Relaxed structures: MgCrF6

In MgCrF6, every F atom was replaced by H, Cl or Br. Each began in the structure of MgCrF6, and the atoms and the lattice relaxed within its symmetry.

MgCrF6 (R-3), spin-polarized, relaxed in PBEsol (VASP):
{"group": "R-3", "cell": {"a": 5.105, "c": 13.174}, "sites": [["Cr", "3b", 0, 0, 0.5], ["F", "18f", 0.0154, 0.4116, 0.2467], ["Mg", "3a", 0, 0, 0]]}

MgCrH6 (R-3), spin-polarized, unstable to distortion according to a learned potential, relaxed in PBEsol (VASP):
{"group": "R-3", "cell": {"a": 4.866, "c": 7.153}, "sites": [["Cr", "3b", 0, 0, 0.5], ["H", "18f", 0.036, 0.6197, 0.9064], ["Mg", "3a", 0, 0, 0]]}
